Crystal record: Mg2Co3O5 (Imm2)

Mg2Co3O5 was modelled from Mg2Zn3O5 (Imm2; itself made from ZnO by substitution) by replacing Zn by Co.

How was it computed?
Structure relaxed by PBEsol in the program VASP. Also run on that structure: r2SCAN+rVV10 (VASP). Relaxed separately: the machine-learned potential MACE-MPA-0.

Computing times, on virtual CPUs of a shared server
Method | k-points | One run
PBEsol (VASP) | 9×9×9 | 2.3 min on 8 CPUs
r2SCAN+rVV10 (VASP) | 9×9×9 | 17 min on 16 CPUs
MACE-MPA-0 | n/a | under 1 s on 1 CPU
One run is the wall time to compute the 10-atom cell from scratch, at fixed geometry with those k-points, plus any analysis of its bands, orbitals and charges, which differs between methods.

The density of states is a broadened average over interpolated bands, and can be 20% or more from the value at the Fermi level itself. The spins were started parallel, and another order may lie lower.

What does the calculation predict?
Property | Method and value
Band gap (eV) | PBEsol gives 0.00, r2SCAN+rVV10 gives 0.48
Formation energy (eV/atom) | PBEsol gives −1.430
Spin moment per atom (μB) | PBEsol gives 0.90, r2SCAN+rVV10 gives 0.90
Volume per atom (Å³) | PBEsol gives 11.35, MACE-MPA-0 gives 12.24
Bulk modulus (GPa) | MACE-MPA-0 gives 140
Density of states at E_F (states/eV per atom) | PBEsol gives 0.64

It has no band gap in PBEsol, and the states at the Fermi level are mainly Co d.

What is known of its stability?
At 0 K, MACE-MPA-0 finds no imaginary vibration in a supercell of 80 atoms.

Where are the atoms?
Orthorhombic, Imm2 (No. 44), with a = 3.254 Å, b = 16.263 Å, c = 4.289 Å
O 4d (0, 0.1985, 0.737), 4d (0, 0.4001, 0.763), 2a (0, 0, 0.750)
Mg 4d (0, 0.1008, 0.008)
Co 4d (0, 0.2951, 0.991), 2b (0, 1/2, 0.004)